Crystal record: YLuGa2Te6 (Cm)

YLuGa2Te6 was modelled from ScInTe3 (Cmc21) by replacing In by Ga, then replacing Sc by Lu, then replacing 50% of the Lu by Y in an ordered pattern.

Method
Structure relaxed by r2SCAN+D3(BJ) in our DFT code. Relaxed separately: the hybrid HSE06+D3(BJ) (our DFT code) and rVV10 (our DFT code).

Computing times, on virtual CPUs of a shared AMD EPYC server
Method | k-points | One run
r2SCAN+D3(BJ) (our DFT code) | 6×4×6 | 1.9 min on 2 CPUs
rVV10 (our DFT code) | 6×4×6 | 3.6 min on 1 CPU
HLE17 (VASP) | 6×4×6 | not given
r2SCAN+D3(BJ)-ATM (our DFT code) | 6×4×6 | 2.2 min on 1 CPU
DD-RSH-CAM (VASP) | 3×2×3 | not given
HSE06+D3(BJ) (our DFT code) | 4×3×4 | 2.9 min on 4 CPUs
One run is the wall time to compute the 10-atom cell from scratch, at fixed geometry with those k-points, plus any analysis of its bands, orbitals and charges, which differs between methods. One run of DD-RSH-CAM (VASP) leaves out the run for its permittivity. Semilocal runs correct the energies, forces and stresses of HSE06+D3(BJ) (our DFT code) for a coarse k-mesh, and a single run's time leaves them out.

Spin-orbit coupling is left out of the properties listed below, though the crystal holds Te. HSE06+D3(BJ) (our DFT code): In tests on layered crystals, this functional made a layer's own lattice about 1% too small, and put the layers about 3% too close. The HSE06+D3(BJ) k-mesh is coarse, which can put its gap about 0.05 eV off.

Properties
Property | r2SCAN+D3(BJ) | HSE06+D3(BJ) | rVV10
Band gap (eV) | 0.67 | 0.95 | 0.26
Formation energy (eV/atom) | −0.980 | −0.962 | −0.780
Volume per atom (Å³) | 33.46 | 31.57 | 34.35
Bulk modulus (GPa) | n/a | 32 | 27
Harmonic-mean electron mass (m_e) | 0.274 | 0.264 | n/a
Harmonic-mean hole mass (m_e) | 0.35 | 0.30 | n/a

In r2SCAN+D3(BJ) the gap is direct; the valence edge is mainly Te p. The hybrid DD-RSH-CAM in the program VASP disagrees on the band gap, giving 1.33 eV.

Stability
At 0 K, r2SCAN+D3(BJ) finds no imaginary vibration at the zone centre.

Structure
The crystal is monoclinic (Cm). Its primitive cell in extended XYZ format, in Å:
10
Lattice="4.237 0 0 0 0.0115 7.0407 2.1185 -11.2168 -0.0179" pbc="T T T"
Y 2.119 -7.499 3.564
Lu 4.237 -3.686 0.037
Ga 2.119 -2.579 4.146
Ga 4.237 -8.629 0.641
Te 2.119 -9.908 1.644
Te 4.237 -1.319 5.169
Te 2.119 -4.964 5.329
Te 4.237 -6.196 1.741
Te 2.119 -2.304 1.576
Te 4.237 -8.953 5.124